Relaxed structures: Hf2Ni4ZnAl

Films of Hf2Ni4ZnAl with (10-10) faces were cut to different thicknesses. Each has the bulk's composition, and bare surfaces. The in-plane lattice was held at the bulk's, and all atoms relaxed.

Hf2Ni4ZnAl (P-3m1), relaxed in r2SCAN+rVV10:
{"group": "P-3m1", "cell": {"a": 4.033, "c": 7.938}, "sites": [["Al", "1b", 0, 0, 0.5], ["Hf", "2d", "1/3", "2/3", 0.2484], ["Ni", "2d", "1/3", "2/3", 0.5854], ["Ni", "2d", "1/3", "2/3", 0.9136], ["Zn", "1a", 0, 0, 0]]}

The (10-10) surface of Hf2Ni4ZnAl (P-3m1), 3.5 Å film, relaxed in r2SCAN:
8
Lattice="4.0452 0 0 0 7.9673 0 0 0 15.3327" pbc="T T F"
Ni 0 4.751 6.578
Ni 0 7.18 6.585
Hf 0 1.975 6.719
Zn 2.023 0 7.666
Al 2.023 3.984 7.666
Hf 0 5.992 8.613
Ni 0 0.787 8.747
Ni 0 3.217 8.754

The (10-10) surface of Hf2Ni4ZnAl (P-3m1), 3.5 Å film, relaxed in PBEsol:
8
Lattice="4.0404 0 0 0 7.8903 0 0 0 15.3327" pbc="T T F"
Ni 0 4.699 6.575
Ni 0 7.114 6.581
Hf 0 1.953 6.715
Zn 2.02 0 7.666
Al 2.02 3.945 7.666
Hf 0 5.937 8.618
Ni 0 0.776 8.752
Ni 0 3.191 8.758

The (10-10) surface of Hf2Ni4ZnAl (P-3m1), 3.5 Å film, relaxed in r2SCAN+rVV10:
8
Lattice="4.0332 0 0 0 7.9384 0 0 0 15.3327" pbc="T T F"
Ni 0 4.734 6.577
Ni 0 7.155 6.584
Hf 0 1.966 6.717
Zn 2.017 0 7.666
Al 2.017 3.969 7.666
Hf 0 5.972 8.616
Ni 0 0.784 8.749
Ni 0 3.204 8.755

The (10-10) surface of Hf2Ni4ZnAl (P-3m1), 7.0 Å film, relaxed in r2SCAN:
16
Lattice="4.0452 0 0 0 7.9673 0 0 0 18.8318" pbc="T T F"
Ni 0 4.746 6.618
Ni 0 7.136 6.629
Hf 0 1.977 6.829
Zn 2.023 7.946 7.53
Al 2.023 4.03 7.567
Ni 0 0.646 8.858
Ni 0 3.338 8.862
Hf 0 5.986 8.895
Hf 2.023 1.982 9.936
Ni 2.023 4.63 9.97
Ni 2.023 7.321 9.973
Zn 0 0.021 11.302
Al 0 3.937 11.265
Hf 2.023 5.991 12.003
Ni 2.023 0.832 12.202
Ni 2.023 3.221 12.214

The (10-10) surface of Hf2Ni4ZnAl (P-3m1), 7.0 Å film, relaxed in PBEsol:
16
Lattice="4.0404 0 0 0 7.8903 0 0 0 18.8318" pbc="T T F"
Ni 0 4.694 6.618
Ni 0 7.075 6.633
Hf 0 1.956 6.821
Zn 2.02 7.866 7.541
Al 2.02 3.998 7.571
Ni 0 0.648 8.861
Ni 0 3.302 8.863
Hf 0 5.931 8.891
Hf 2.02 1.96 9.941
Ni 2.02 4.589 9.969
Ni 2.02 7.242 9.971
Zn 0 0.024 11.29
Al 0 3.893 11.26
Hf 2.02 5.935 12.011
Ni 2.02 0.815 12.199
Ni 2.02 3.196 12.213

The (10-10) surface of Hf2Ni4ZnAl (P-3m1), 7.0 Å film, relaxed in r2SCAN+rVV10:
16
Lattice="4.0332 0 0 0 7.9384 0 0 0 18.8318" pbc="T T F"
Ni 0 4.73 6.618
Ni 0 7.112 6.631
Hf 0 1.966 6.827
Zn 2.017 7.915 7.538
Al 2.017 4.017 7.57
Ni 0 0.645 8.86
Ni 0 3.324 8.862
Hf 0 5.964 8.897
Hf 2.017 1.974 9.935
Ni 2.017 4.614 9.97
Ni 2.017 7.294 9.971
Zn 0 0.024 11.294
Al 0 3.921 11.261
Hf 2.017 5.972 12.005
Ni 2.017 0.827 12.2
Ni 2.017 3.208 12.214

The (10-10) surface of Hf2Ni4ZnAl (P-3m1), 10.5 Å film, relaxed in r2SCAN:
24
Lattice="4.0452 0 0 0 7.9673 0 0 0 22.3309" pbc="T T F"
Ni 0 4.71 6.602
Ni 0 7.122 6.603
Hf 0 1.959 6.81
Al 2.023 4.049 7.606
Zn 2.023 7.909 7.555
Ni 0 0.664 8.833
Ni 0 3.3 8.845
Hf 0 5.983 8.86
Hf 2.023 1.969 9.989
Ni 2.023 4.639 9.996
Ni 2.023 7.297 9.992
Zn 0 0 11.165
Al 0 3.984 11.165
Ni 2.023 0.67 12.339
Ni 2.023 3.329 12.335
Hf 2.023 5.998 12.342
Hf 0 1.984 13.471
Ni 0 4.667 13.486
Ni 0 7.303 13.498
Al 2.023 3.919 14.725
Zn 2.023 0.058 14.776
Hf 0 6.009 15.521
Ni 0 0.846 15.728
Ni 0 3.257 15.729

The (10-10) surface of Hf2Ni4ZnAl (P-3m1), 10.5 Å film, relaxed in PBEsol:
24
Lattice="4.0404 0 0 0 7.8903 0 0 0 22.3309" pbc="T T F"
Ni 0 4.666 6.608
Ni 0 7.068 6.61
Hf 0 1.941 6.807
Al 2.02 4.017 7.609
Zn 2.02 7.832 7.57
Ni 0 0.666 8.841
Ni 0 3.27 8.849
Hf 0 5.932 8.861
Hf 2.02 1.95 9.991
Ni 2.02 4.597 9.998
Ni 2.02 7.222 9.995
Zn 0 0 11.165
Al 0 3.945 11.165
Ni 2.02 0.669 12.335
Ni 2.02 3.293 12.333
Hf 2.02 5.94 12.34
Hf 0 1.959 13.47
Ni 0 4.62 13.482
Ni 0 7.224 13.49
Al 2.02 3.873 14.722
Zn 2.02 0.058 14.761
Hf 0 5.949 15.524
Ni 0 0.822 15.72
Ni 0 3.224 15.723

The (10-10) surface of Hf2Ni4ZnAl (P-3m1), 10.5 Å film, relaxed in r2SCAN+rVV10:
24
Lattice="4.0332 0 0 0 7.9384 0 0 0 22.3309" pbc="T T F"
Ni 0 4.696 6.608
Ni 0 7.099 6.61
Hf 0 1.949 6.812
Al 2.017 4.035 7.612
Zn 2.017 7.878 7.568
Ni 0 0.662 8.839
Ni 0 3.287 8.849
Hf 0 5.962 8.868
Hf 2.017 1.962 9.992
Ni 2.017 4.623 9.999
Ni 2.017 7.27 9.996
Zn 0 0 11.165
Al 0 3.969 11.165
Ni 2.017 0.668 12.335
Ni 2.017 3.315 12.332
Hf 2.017 5.977 12.338
Hf 0 1.977 13.463
Ni 0 4.651 13.481
Ni 0 7.276 13.492
Al 2.017 3.904 14.719
Zn 2.017 0.06 14.763
Hf 0 5.99 15.519
Ni 0 0.84 15.721
Ni 0 3.243 15.723
